HoCr2BP (Cmcm)

The starting structure is that of CeRu2CP (Cmcm), with Ce replaced by Ho, Ru replaced by Cr, and C replaced by B.

Method
VASP relaxed the atoms and the lattice in PBE, with PBE PAW potentials (B, P, Cr_pv, Ho_3), a 520 eV cutoff, Gaussian smearing of 0.1 eV and 8×8×4 k-points along the computed cell's own vectors. The spins are collinear and spin–orbit coupling is left out, so no moment has an orbital part. An atom's moment is the part within a sphere round it, so the atoms' moments needn't add up to the cell's.

Computing times, on virtual CPUs of a shared Intel Xeon server
Method | k-points | Work | Runs | Total CPU time
PBE (VASP) | 8×8×4 | 1 cell of 10 atoms, relaxed | 6 | 2.5 h
A total includes any relaxation, mostly from another method's geometry, and further runs for band edges, spin states, other properties or references, whose cells and meshes can differ.

The 4f electrons of Ho are frozen in the core, as in Ho³⁺, so no computed moment includes theirs. By Hund's rules the free ion has 10 μB, from spin and orbit together, and a crystal's field can lower that. The PBE formation energy is against the pure elements, each relaxed by the same method, and has no fitted corrections. In a test on known compounds, such values lay typically 0.05 eV per atom from measured enthalpies, and over 0.18 in one case of ten. It doesn't show whether the crystal is stable against other compounds.

Results
Net spin moment of the 10-atom cell, without the 4f electrons of Ho: PBE gives 0.00 μB
Formation energy: PBE gives −0.512 eV/atom
Volume: PBE gives 13.92 Å³ per atom

In PBE the state given has no atom with a moment of 0.1 μB or more, and no gap or one of under 0.1 eV. Its spins started with sizes of 3 μB on Cr. The crystal was first relaxed from a start with parallel spins, and two other patterns of signs were then tried at that geometry. Both ended with much the same moments as the first. An order that wasn't tried may lie lower. The relaxation kept the symmetry of the atoms and their starting spins. Any distortions of under 0.02 Å were then averaged out.

Structure
The crystal is orthorhombic, Cmcm (No. 63), with a = 3.754 Å, b = 10.445 Å, c = 7.101 Å. These and the sites are of the conventional cell, and the computed one has 10 atoms.

Element | Site | Position | Spin moment in PBE, without the 4f electrons of Ho (μB)
B | 4b | 0, 1/2, 0 | 0.00
P | 4c | 0, 0.2445, 3/4 | 0.00
Cr | 8f | 0, 0.3161, 0.0644 | 0.00
Ho | 4c | 0, 0.0353, 1/4 | 0.00